Relaxed structures: MgZn

One point defect at a time was put into MgZn: Mg vacancy (6-fold site); Zn-on-Mg antisite (6-fold site); Zn vacancy. The perfect cell has 36 atoms. Its lattice was held, and the atoms relaxed.

MgZn (P63/mmc), relaxed in PBEsol (VASP):
{"group": "P6_3/mmc", "cell": {"a": 5.224, "c": 8.864}, "sites": [["Mg", "2a", 0, 0, 0], ["Mg", "4f", "1/3", "2/3", 0.5674], ["Zn", "6h", 0.1718, 0.3436, 0.25]]}

A neutral Mg vacancy (6-fold site) in MgZn (P63/mmc), 36-atom cell, relaxed in PBEsol (VASP):
{"group": "P-31m", "cell": {"a": 9.048, "c": 8.864}, "sites": [["Mg", "1b", 0, 0, 0.5], ["Mg", "2c", "1/3", "2/3", 0], ["Mg", "2d", "1/3", "2/3", 0.5], ["Mg", "6k", 0, 0.3289, 0.0649], ["Mg", "6k", 0, 0.3327, 0.4308], ["Zn", "6k", 0, 0.1642, 0.768], ["Zn", "12l", 0.1619, 0.4902, 0.7505]]}

A neutral Zn-on-Mg antisite (6-fold site) in MgZn (P63/mmc), 36-atom cell, relaxed in PBEsol (VASP):
{"group": "P-31m", "cell": {"a": 9.048, "c": 8.864}, "sites": [["Mg", "1b", 0, 0, 0.5], ["Mg", "2c", "1/3", "2/3", 0], ["Mg", "2d", "1/3", "2/3", 0.5], ["Mg", "6k", 0, 0.3276, 0.0642], ["Mg", "6k", 0, 0.3344, 0.4299], ["Zn", "1a", 0, 0, 0], ["Zn", "6k", 0, 0.1689, 0.7589], ["Zn", "12l", 0.162, 0.4928, 0.7498]]}

A neutral Zn vacancy in MgZn (P63/mmc), 36-atom cell, relaxed in PBEsol (VASP):
{"group": "Amm2", "cell": {"a": 8.864, "b": 15.671, "c": 9.048}, "sites": [["Mg", "4c", 0.1816, 0, 0.6704], ["Mg", "4c", 0.2341, 0, 0.0181], ["Mg", "4c", 0.3209, 0, 0.3388], ["Mg", "8f", 0.1841, 0.1705, 0.1649], ["Mg", "8f", 0.2483, 0.1642, 0.4981], ["Mg", "8f", 0.3161, 0.1645, 0.8359], ["Zn", "2b", 0.5, 0, 0.8386], ["Zn", "4d", 0, 0.0785, 0.3855], ["Zn", "4d", 0, 0.0871, 0.9116], ["Zn", "4d", 0, 0.1651, 0.6683], ["Zn", "4d", 0, 0.2497, 0.9108], ["Zn", "4e", 0.5, 0.0805, 0.5916], ["Zn", "4e", 0.5, 0.0843, 0.0895], ["Zn", "4e", 0.5, 0.1683, 0.3285], ["Zn", "4e", 0.5, 0.2475, 0.0839]]}
